Relaxed structures: CdSnO3

In CdSnO3, one Cd atom in 8 was replaced by Ca, Sc or Rh. All runs used one cell of 40 atoms, in which the atoms and the lattice relaxed.

Ca substituting for Cd in CdSnO3 (R-3), 1 in 8, relaxed in r2SCAN:
{"group": "R3", "cell": {"a": 10.954, "c": 15.075}, "sites": [["Ca", "3a", 0, 0, 0.139], ["Cd", "3a", 0, 0, 0.8653], ["Cd", "9b", 0.1665, 0.8324, 0.4674], ["Cd", "9b", 0.1673, 0.8323, 0.199], ["O", "9b", 0.0093, 0.6931, 0.0766], ["O", "9b", 0.0104, 0.1933, 0.0752], ["O", "9b", 0.0153, 0.1564, 0.7426], ["O", "9b", 0.025, 0.349, 0.5893], ["O", "9b", 0.0264, 0.8496, 0.59], ["O", "9b", 0.1509, 0.6767, 0.5898], ["O", "9b", 0.1561, 0.1414, 0.2581], ["O", "9b", 0.1769, 0.0256, 0.4105], ["Sn", "3a", 0, 0, 0.3481], ["Sn", "3a", 0, 0, 0.6543], ["Sn", "9b", 0, 0.4991, 0.345], ["Sn", "9b", 0.1667, 0.8333, 0.9877]]}

Ca substituting for Cd in CdSnO3 (R-3), 1 in 8, relaxed in PBEsol:
{"group": "R3", "cell": {"a": 10.964, "c": 15.014}, "sites": [["Ca", "3a", 0, 0, 0.139], ["Cd", "3a", 0, 0, 0.8659], ["Cd", "9b", 0.1664, 0.8322, 0.4667], ["Cd", "9b", 0.1671, 0.8324, 0.1997], ["O", "9b", 0.0098, 0.6931, 0.0773], ["O", "9b", 0.0108, 0.1928, 0.0756], ["O", "9b", 0.0147, 0.1559, 0.7433], ["O", "9b", 0.0248, 0.3484, 0.5884], ["O", "9b", 0.0262, 0.849, 0.5892], ["O", "9b", 0.1513, 0.6772, 0.589], ["O", "9b", 0.1555, 0.1412, 0.2575], ["O", "9b", 0.1775, 0.0255, 0.4113], ["Sn", "3a", 0, 0, 0.3488], ["Sn", "3a", 0, 0, 0.6539], ["Sn", "9b", 0.1657, 0.3333, 0.6786], ["Sn", "9b", 0.1667, 0.3334, 0.9874]]}

Ca substituting for Cd in CdSnO3 (R-3), 1 in 8, relaxed in HSE06:
{"group": "R3", "cell": {"a": 10.93, "c": 15.12}, "sites": [["Ca", "3a", 0, 0, 0.1389], ["Cd", "3a", 0, 0, 0.8658], ["Cd", "9b", 0.1666, 0.8324, 0.467], ["Cd", "9b", 0.1674, 0.8323, 0.1994], ["O", "9b", 0.0091, 0.6927, 0.0759], ["O", "9b", 0.0101, 0.1932, 0.0746], ["O", "9b", 0.0153, 0.1567, 0.742], ["O", "9b", 0.0246, 0.3489, 0.5899], ["O", "9b", 0.026, 0.8496, 0.5906], ["O", "9b", 0.1509, 0.6764, 0.5905], ["O", "9b", 0.1565, 0.1417, 0.2586], ["O", "9b", 0.1765, 0.0252, 0.4098], ["Sn", "3a", 0, 0, 0.3475], ["Sn", "3a", 0, 0, 0.6548], ["Sn", "9b", 0.1658, 0.3334, 0.678], ["Sn", "9b", 0.1667, 0.3334, 0.9881]]}

Sc substituting for Cd in CdSnO3 (R-3), 1 in 8, relaxed in r2SCAN:
{"group": "R3", "cell": {"a": 10.972, "c": 14.937}, "sites": [["Cd", "3a", 0, 0, 0.8679], ["Cd", "9b", 0.167, 0.3345, 0.4676], ["Cd", "9b", 0.1678, 0.8309, 0.2009], ["O", "9b", 0.0084, 0.1737, 0.0765], ["O", "9b", 0.0126, 0.6535, 0.7422], ["O", "9b", 0.0183, 0.1591, 0.7452], ["O", "9b", 0.0256, 0.3491, 0.5928], ["O", "9b", 0.0271, 0.8503, 0.5905], ["O", "9b", 0.149, 0.6771, 0.588], ["O", "9b", 0.152, 0.1342, 0.2506], ["O", "9b", 0.1796, 0.0272, 0.4087], ["Sc", "3a", 0, 0, 0.1408], ["Sn", "3a", 0, 0, 0.3481], ["Sn", "3a", 0, 0, 0.6558], ["Sn", "9b", 0.0001, 0.5013, 0.6523], ["Sn", "9b", 0.1665, 0.8315, 0.6804]]}

Sc substituting for Cd in CdSnO3 (R-3), 1 in 8, relaxed in PBEsol:
{"group": "R3", "cell": {"a": 10.979, "c": 14.877}, "sites": [["Cd", "3a", 0, 0, 0.8684], ["Cd", "9b", 0.167, 0.3344, 0.467], ["Cd", "9b", 0.1672, 0.831, 0.2015], ["O", "9b", 0.0087, 0.1731, 0.0768], ["O", "9b", 0.0123, 0.6529, 0.7431], ["O", "9b", 0.0176, 0.1586, 0.7458], ["O", "9b", 0.0252, 0.3483, 0.5919], ["O", "9b", 0.0269, 0.8495, 0.5897], ["O", "9b", 0.1496, 0.6776, 0.5871], ["O", "9b", 0.1515, 0.1341, 0.2502], ["O", "9b", 0.1802, 0.4864, 0.0764], ["Sc", "3a", 0, 0, 0.1408], ["Sn", "3a", 0, 0, 0.3489], ["Sn", "3a", 0, 0, 0.6553], ["Sn", "9b", 0.0002, 0.5013, 0.6521], ["Sn", "9b", 0.1665, 0.8315, 0.6807]]}

Sc substituting for Cd in CdSnO3 (R-3), 1 in 8, relaxed in HSE06:
{"group": "R3", "cell": {"a": 10.947, "c": 14.988}, "sites": [["Cd", "3a", 0, 0, 0.8681], ["Cd", "9b", 0.1672, 0.3345, 0.4675], ["Cd", "9b", 0.1681, 0.8309, 0.2012], ["O", "9b", 0.0079, 0.1734, 0.0763], ["O", "9b", 0.0126, 0.6537, 0.7414], ["O", "9b", 0.0182, 0.1596, 0.7445], ["O", "9b", 0.0254, 0.3493, 0.5935], ["O", "9b", 0.0268, 0.8501, 0.5912], ["O", "9b", 0.149, 0.6767, 0.5887], ["O", "9b", 0.1523, 0.1344, 0.2507], ["O", "9b", 0.1791, 0.0268, 0.4078], ["Sc", "3a", 0, 0, 0.1408], ["Sn", "3a", 0, 0, 0.3473], ["Sn", "3a", 0, 0, 0.6563], ["Sn", "9b", 0.0001, 0.5013, 0.6528], ["Sn", "9b", 0.1667, 0.8315, 0.68]]}

Rh substituting for Cd in CdSnO3 (R-3), 1 in 8, relaxed in r2SCAN:
{"group": "R3", "cell": {"a": 10.959, "c": 14.845}, "sites": [["Cd", "3a", 0, 0, 0.8699], ["Cd", "9b", 0.1659, 0.3344, 0.4679], ["Cd", "9b", 0.1674, 0.8317, 0.1991], ["O", "9b", 0.0094, 0.6523, 0.7412], ["O", "9b", 0.0103, 0.1755, 0.0767], ["O", "9b", 0.0193, 0.1593, 0.7462], ["O", "9b", 0.0257, 0.348, 0.5926], ["O", "9b", 0.0263, 0.8494, 0.5909], ["O", "9b", 0.1486, 0.6775, 0.5872], ["O", "9b", 0.151, 0.1349, 0.2492], ["O", "9b", 0.1793, 0.0268, 0.4078], ["Rh", "3a", 0, 0, 0.1496], ["Sn", "3a", 0, 0, 0.3475], ["Sn", "3a", 0, 0, 0.6559], ["Sn", "9b", 0.0018, 0.5013, 0.6519], ["Sn", "9b", 0.1665, 0.8303, 0.6817]]}

Rh substituting for Cd in CdSnO3 (R-3), 1 in 8, relaxed in PBEsol:
{"group": "R3", "cell": {"a": 10.981, "c": 14.734}, "sites": [["Cd", "3a", 0, 0, 0.8713], ["Cd", "9b", 0.1654, 0.3345, 0.4672], ["Cd", "9b", 0.1678, 0.8309, 0.1999], ["O", "9b", 0.0076, 0.6509, 0.7415], ["O", "9b", 0.0109, 0.1725, 0.0779], ["O", "9b", 0.0192, 0.1592, 0.7476], ["O", "9b", 0.0256, 0.3473, 0.5924], ["O", "9b", 0.027, 0.8493, 0.5902], ["O", "9b", 0.1483, 0.1343, 0.2467], ["O", "9b", 0.1491, 0.6783, 0.5861], ["O", "9b", 0.1802, 0.4863, 0.075], ["Rh", "3a", 0, 0, 0.1499], ["Sn", "3a", 0, 0, 0.3484], ["Sn", "3a", 0, 0, 0.6559], ["Sn", "9b", 0.0019, 0.5015, 0.6509], ["Sn", "9b", 0.1665, 0.8298, 0.6828]]}

Rh substituting for Cd in CdSnO3 (R-3), 1 in 8, relaxed in r2SCAN+D3(BJ):
{"group": "R3", "cell": {"a": 10.938, "c": 14.762}, "sites": [["Cd", "3a", 0, 0, 0.8704], ["Cd", "9b", 0.1658, 0.3344, 0.4676], ["Cd", "9b", 0.1672, 0.8316, 0.1993], ["O", "9b", 0.0094, 0.6522, 0.7414], ["O", "9b", 0.0105, 0.1754, 0.0766], ["O", "9b", 0.0194, 0.1593, 0.7467], ["O", "9b", 0.0256, 0.3478, 0.5923], ["O", "9b", 0.0265, 0.8495, 0.5907], ["O", "9b", 0.1485, 0.6777, 0.5868], ["O", "9b", 0.1511, 0.135, 0.2491], ["O", "9b", 0.1794, 0.027, 0.4081], ["Rh", "3a", 0, 0, 0.1493], ["Sn", "3a", 0, 0, 0.3479], ["Sn", "3a", 0, 0, 0.6559], ["Sn", "9b", 0.0018, 0.5013, 0.6517], ["Sn", "9b", 0.1665, 0.8303, 0.6819]]}

Rh substituting for Cd in CdSnO3 (R-3), 1 in 8, relaxed in HSE06:
{"group": "R3", "cell": {"a": 10.939, "c": 14.861}, "sites": [["Cd", "3a", 0, 0, 0.8704], ["Cd", "9b", 0.1659, 0.3345, 0.4678], ["Cd", "9b", 0.168, 0.8314, 0.1996], ["O", "9b", 0.0086, 0.652, 0.7402], ["O", "9b", 0.0096, 0.1721, 0.0768], ["O", "9b", 0.0196, 0.1601, 0.7459], ["O", "9b", 0.0261, 0.3486, 0.5938], ["O", "9b", 0.0262, 0.8495, 0.5917], ["O", "9b", 0.1481, 0.677, 0.5875], ["O", "9b", 0.1497, 0.1339, 0.2477], ["O", "9b", 0.1794, 0.027, 0.4067], ["Rh", "3a", 0, 0, 0.1504], ["Sn", "3a", 0, 0, 0.347], ["Sn", "3a", 0, 0, 0.6566], ["Sn", "9b", 0.0019, 0.5016, 0.6521], ["Sn", "9b", 0.1665, 0.8298, 0.6818]]}
